Relaxed structures: TiCo2In

In TiCo2In, every Ti atom was replaced by Mg, Cr, Fe or Hf. Each began in the structure of TiCo2In, and the atoms and the lattice relaxed within its symmetry.

TiCo2In (Fm-3m), spin-polarized, relaxed in LDA (VASP):
{"group": "Fm-3m", "cell": {"a": 5.926}, "sites": [["Co", "8c", 0.25, 0.25, 0.25], ["In", "4b", 0, 0, 0.5], ["Ti", "4a", 0, 0, 0]]}

TiCo2In (Fm-3m), spin-polarized, relaxed in r2SCAN+rVV10 (our DFT code) (doubtful):
{"group": "Fm-3m", "cell": {"a": 6.028}, "sites": [["Co", "8c", 0.25, 0.25, 0.25], ["In", "4b", 0, 0, 0.5], ["Ti", "4a", 0, 0, 0]]}

MgCo2In (Fm-3m), relaxed in PBEsol (our DFT code):
{"group": "Fm-3m", "cell": {"a": 6.04}, "sites": [["Co", "8c", 0.25, 0.25, 0.25], ["In", "4b", 0, 0, 0.5], ["Mg", "4a", 0, 0, 0]]}

MgCo2In (Fm-3m), relaxed in LDA (VASP):
{"group": "Fm-3m", "cell": {"a": 5.973}, "sites": [["Co", "8c", 0.25, 0.25, 0.25], ["In", "4b", 0, 0, 0.5], ["Mg", "4a", 0, 0, 0]]}

MgCo2In (Fm-3m), relaxed in r2SCAN+rVV10 (our DFT code):
{"group": "Fm-3m", "cell": {"a": 6.04}, "sites": [["Co", "8c", 0.25, 0.25, 0.25], ["In", "4b", 0, 0, 0.5], ["Mg", "4a", 0, 0, 0]]}

MgCo2In (Fm-3m), relaxed in HSE06 (VASP):
{"group": "Fm-3m", "cell": {"a": 6.048}, "sites": [["Co", "8c", 0.25, 0.25, 0.25], ["In", "4b", 0, 0, 0.5], ["Mg", "4a", 0, 0, 0]]}

CrCo2In (Fm-3m), spin-polarized, relaxed in r2SCAN (our DFT code):
{"group": "Fm-3m", "cell": {"a": 5.939}, "sites": [["Co", "8c", 0.25, 0.25, 0.25], ["Cr", "4a", 0, 0, 0], ["In", "4b", 0, 0, 0.5]]}

CrCo2In (Fm-3m), spin-polarized, relaxed in r2SCAN+rVV10 (our DFT code):
{"group": "Fm-3m", "cell": {"a": 5.915}, "sites": [["Co", "8c", 0.25, 0.25, 0.25], ["Cr", "4a", 0, 0, 0], ["In", "4b", 0, 0, 0.5]]}

FeCo2In (Fm-3m), spin-polarized, relaxed in r2SCAN+rVV10 (our DFT code):
{"group": "Fm-3m", "cell": {"a": 5.919}, "sites": [["Co", "8c", 0.25, 0.25, 0.25], ["Fe", "4a", 0, 0, 0], ["In", "4b", 0, 0, 0.5]]}

HfCo2In (Fm-3m), spin-polarized, relaxed in r2SCAN (our DFT code):
{"group": "Fm-3m", "cell": {"a": 6.212}, "sites": [["Co", "8c", 0.25, 0.25, 0.25], ["Hf", "4a", 0, 0, 0], ["In", "4b", 0, 0, 0.5]]}

HfCo2In (Fm-3m), spin-polarized, relaxed in PBEsol (our DFT code):
{"group": "Fm-3m", "cell": {"a": 6.157}, "sites": [["Co", "8c", 0.25, 0.25, 0.25], ["Hf", "4a", 0, 0, 0], ["In", "4b", 0, 0, 0.5]]}

HfCo2In (Fm-3m), spin-polarized, relaxed in r2SCAN+rVV10 (our DFT code):
{"group": "Fm-3m", "cell": {"a": 6.188}, "sites": [["Co", "8c", 0.25, 0.25, 0.25], ["Hf", "4a", 0, 0, 0], ["In", "4b", 0, 0, 0.5]]}

CrCo2In (Fm-3m), held on the lattice of TiCo2In, spin-polarized, relaxed in r2SCAN (our DFT code):
{"group": "Fm-3m", "cell": {"a": 6.051}, "sites": [["Co", "8c", 0.25, 0.25, 0.25], ["Cr", "4a", 0, 0, 0], ["In", "4b", 0, 0, 0.5]]}

CrCo2In (Fm-3m), held on the lattice of TiCo2In, spin-polarized, relaxed in PBEsol (our DFT code):
{"group": "Fm-3m", "cell": {"a": 5.99}, "sites": [["Co", "8c", 0.25, 0.25, 0.25], ["Cr", "4a", 0, 0, 0], ["In", "4b", 0, 0, 0.5]]}

CrCo2In (Fm-3m), held on the lattice of TiCo2In, spin-polarized, relaxed in r2SCAN+rVV10 (our DFT code):
{"group": "Fm-3m", "cell": {"a": 6.028}, "sites": [["Co", "8c", 0.25, 0.25, 0.25], ["Cr", "4a", 0, 0, 0], ["In", "4b", 0, 0, 0.5]]}
